Relaxed structures: Nb2V5Mo5

One point defect at a time was put into Nb2V5Mo5: V vacancy (next to 6 Mo, 4 Nb and 4 V); V-on-Nb antisite; Mo-on-Nb antisite. The perfect cell has 36 atoms. Its lattice was held, and the atoms relaxed.

Nb2V5Mo5 (C2/m), relaxed in r2SCAN:
{"group": "C2/m", "cell": {"a": 13.171, "b": 4.323, "c": 7.69, "beta": 124.79}, "sites": [["Mo", "2d", 0, 0.5, 0.5], ["Mo", "4i", 0.0838, 0.5, 0.914], ["Mo", "4i", 0.2498, 0.5, 0.7526], ["Nb", "4i", 0.1658, 0.5, 0.3299], ["V", "2a", 0, 0, 0], ["V", "4i", 0.0765, 0, 0.4176], ["V", "4i", 0.168, 0, 0.8391]]}

Nb2V5Mo5 (C2/m), relaxed in PBEsol:
{"group": "C2/m", "cell": {"a": 13.08, "b": 4.311, "c": 7.611, "beta": 125.0}, "sites": [["Mo", "2d", 0, 0.5, 0.5], ["Mo", "4i", 0.084, 0.5, 0.9143], ["Mo", "4i", 0.25, 0, 0.2467], ["Nb", "4i", 0.1659, 0.5, 0.3303], ["V", "2a", 0, 0, 0], ["V", "4i", 0.0772, 0, 0.4168], ["V", "4i", 0.1673, 0, 0.8377]]}

A neutral V vacancy (next to 6 Mo, 4 Nb and 4 V) in Nb2V5Mo5 (C2/m), 36-atom cell, relaxed in r2SCAN:
{"group": "C2/m", "cell": {"a": 13.171, "b": 12.968, "c": 7.69, "beta": 124.79}, "sites": [["Mo", "2d", 0, 0.5, 0.5], ["Mo", "4h", 0, 0.1661, 0.5], ["Mo", "4i", 0.0836, 0.5, 0.9134], ["Mo", "4i", 0.2481, 0, 0.2435], ["Mo", "8j", 0.0827, 0.1636, 0.9152], ["Mo", "8j", 0.25, 0.1671, 0.7545], ["Nb", "4i", 0.1671, 0.5, 0.3315], ["Nb", "8j", 0.1665, 0.167, 0.3314], ["V", "4g", 0, 0.3318, 0], ["V", "4i", 0.0743, 0, 0.4159], ["V", "4i", 0.1697, 0, 0.8388], ["V", "8j", 0.0766, 0.3336, 0.4173], ["V", "8j", 0.1691, 0.3343, 0.8397]]}

A neutral V vacancy (next to 6 Mo, 4 Nb and 4 V) in Nb2V5Mo5 (C2/m), 36-atom cell, relaxed in PBEsol:
{"group": "C2/m", "cell": {"a": 13.08, "b": 12.932, "c": 7.611, "beta": 125.0}, "sites": [["Mo", "2d", 0, 0.5, 0.5], ["Mo", "4h", 0, 0.1664, 0.5], ["Mo", "4i", 0.0838, 0.5, 0.9136], ["Mo", "4i", 0.2474, 0, 0.2427], ["Mo", "8j", 0.0829, 0.1636, 0.9156], ["Mo", "8j", 0.2498, 0.3328, 0.2445], ["Nb", "4i", 0.1672, 0.5, 0.3317], ["Nb", "8j", 0.1664, 0.1668, 0.3318], ["V", "4g", 0, 0.3319, 0], ["V", "4i", 0.0751, 0, 0.4166], ["V", "4i", 0.1686, 0, 0.8376], ["V", "8j", 0.0774, 0.3335, 0.4167], ["V", "8j", 0.1687, 0.3342, 0.8384]]}

A neutral V-on-Nb antisite in Nb2V5Mo5 (C2/m), 36-atom cell, relaxed in r2SCAN:
36
Lattice="-4.3784 0 6.3219 6.5856 -6.4838 -0.0101 6.5856 6.4838 -0.0101" pbc="T T T"
Mo 5.109 -4.324 0.537
Mo 5.109 0.002 0.537
Mo 5.107 4.323 0.511
V 3.668 -2.161 1.006
V 10.254 -0.003 0.998
V 3.669 2.165 1.008
Mo 8.794 2.162 1.547
Mo 8.799 -2.161 1.576
Mo 2.208 -0.001 1.557
Nb 7.336 -4.307 2.084
Nb 7.336 -0.015 2.084
Nb 7.316 4.323 2.073
V 5.807 -2.161 2.644
V -0.833 0.001 2.642
V 5.752 2.161 2.631
Mo 4.403 -4.322 3.15
Mo 4.403 -0.001 3.15
Mo 4.369 4.323 3.16
V 3.045 -2.161 3.665
V 9.588 -0.03 3.675
V 3.002 2.191 3.685
Nb 1.466 -4.324 4.231
Nb 1.466 0.002 4.231
V 1.466 4.323 4.243
Mo 6.607 -0.036 4.733
Mo 0.021 2.198 4.743
Mo -0.02 -2.161 4.756
V 5.16 -2.161 5.276
V -1.471 0.001 5.304
V 5.114 2.161 5.294
Mo 3.645 4.323 5.748
Mo 3.697 -4.32 5.764
Mo 3.697 -0.003 5.764
V 2.222 -2.161 6.31
V 8.781 -0.017 6.287
V 2.196 2.178 6.297

A neutral V-on-Nb antisite in Nb2V5Mo5 (C2/m), 36-atom cell, relaxed in PBEsol:
36
Lattice="-4.352 0 6.244 6.54 -6.4659 -0.0141 6.54 6.4659 -0.0141" pbc="T T T"
Mo 5.072 -4.312 0.524
Mo 5.072 0.001 0.524
Mo 5.071 4.311 0.498
V 3.645 -2.155 1
V 10.186 -0.003 0.987
V 3.646 2.158 1.001
Mo 8.736 -2.155 1.547
Mo 2.192 -0.001 1.532
Mo 8.732 2.156 1.518
Nb 7.264 4.311 2.044
Nb 7.283 -4.296 2.056
Nb 7.283 -0.015 2.056
V 5.775 -2.155 2.603
V -0.815 0.001 2.603
V 5.725 2.155 2.589
Mo 4.37 -4.31 3.107
Mo 4.37 -0.001 3.107
Mo 4.338 4.311 3.116
V 3.007 -2.155 3.622
V 9.509 -0.027 3.626
V 2.969 2.183 3.64
Nb 1.454 -4.312 4.173
Nb 1.454 0.002 4.173
V 1.454 4.311 4.184
Mo -0.022 -2.155 4.699
Mo 6.556 -0.034 4.673
Mo 0.016 2.189 4.687
V 5.114 -2.155 5.199
V -1.467 0.001 5.229
V 5.073 2.154 5.215
Mo 3.668 -4.308 5.692
Mo 3.668 -0.002 5.692
Mo 3.619 4.311 5.675
V 2.201 -2.155 6.229
V 8.718 -0.016 6.201
V 2.178 2.172 6.215

A neutral Mo-on-Nb antisite in Nb2V5Mo5 (C2/m), 36-atom cell, relaxed in r2SCAN:
36
Lattice="-4.3784 0 6.3219 6.5856 -6.4838 -0.0101 6.5856 6.4838 -0.0101" pbc="T T T"
V 6.595 -2.161 -0.01
Mo 5.108 -4.325 0.536
Mo 5.108 0.003 0.536
Mo 5.105 4.323 0.517
V 3.679 -2.161 1.018
V 10.253 -0.003 1
V 3.667 2.164 1.01
Mo 8.797 2.166 1.548
Mo 8.798 -2.161 1.559
Mo 2.211 -0.005 1.558
Nb 7.328 -4.322 2.072
Nb 7.328 0 2.072
Nb 7.322 4.323 2.075
V 5.808 -2.161 2.641
V -0.824 -0.003 2.642
V 5.761 2.164 2.632
Mo 4.402 -4.327 3.152
Mo 4.402 0.005 3.152
Mo 4.385 4.323 3.153
V 3.04 -2.161 3.671
V 9.582 -0.029 3.672
V 2.996 2.19 3.682
Nb 1.467 -4.324 4.231
Nb 1.467 0.001 4.231
Mo 1.471 4.323 4.222
Mo 6.597 -0.021 4.736
Mo 0.011 2.182 4.746
Mo -0.016 -2.161 4.76
V 5.135 -2.161 5.28
V -1.47 -0.009 5.303
V 5.116 2.17 5.293
Mo 3.695 -4.324 5.763
Mo 3.695 0.002 5.763
Mo 3.662 4.323 5.755
V 8.785 -0.005 6.299
V 2.199 2.166 6.309

A neutral Mo-on-Nb antisite in Nb2V5Mo5 (C2/m), 36-atom cell, relaxed in PBEsol:
36
Lattice="-4.352 0 6.244 6.54 -6.4659 -0.0141 6.54 6.4659 -0.0141" pbc="T T T"
V 6.548 -2.155 -0.014
Mo 5.071 -4.313 0.524
Mo 5.071 0.002 0.524
Mo 5.068 4.311 0.507
V 3.655 -2.155 1.01
V 10.185 -0.003 0.989
V 3.645 2.158 1.003
Mo 8.736 -2.155 1.53
Mo 2.195 -0.004 1.533
Mo 8.735 2.159 1.519
Nb 7.276 -4.309 2.045
Nb 7.276 -0.001 2.045
Nb 7.27 4.311 2.046
V 5.773 -2.155 2.6
V -0.808 -0.003 2.604
V 5.732 2.159 2.59
Mo 4.368 -4.315 3.109
Mo 4.368 0.004 3.109
Mo 4.353 4.311 3.111
V 3.002 -2.155 3.626
V 9.506 -0.025 3.622
V 2.966 2.181 3.636
Nb 1.455 -4.311 4.174
Nb 1.455 0.001 4.174
Mo 1.458 4.311 4.166
Mo -0.017 -2.155 4.702
Mo 6.546 -0.018 4.676
Mo 0.006 2.174 4.69
V 5.093 -2.155 5.201
V -1.465 -0.008 5.228
V 5.075 2.163 5.214
Mo 3.666 -4.312 5.69
Mo 3.666 0.001 5.69
Mo 3.637 4.311 5.683
V 8.721 -0.006 6.212
V 2.181 2.161 6.226
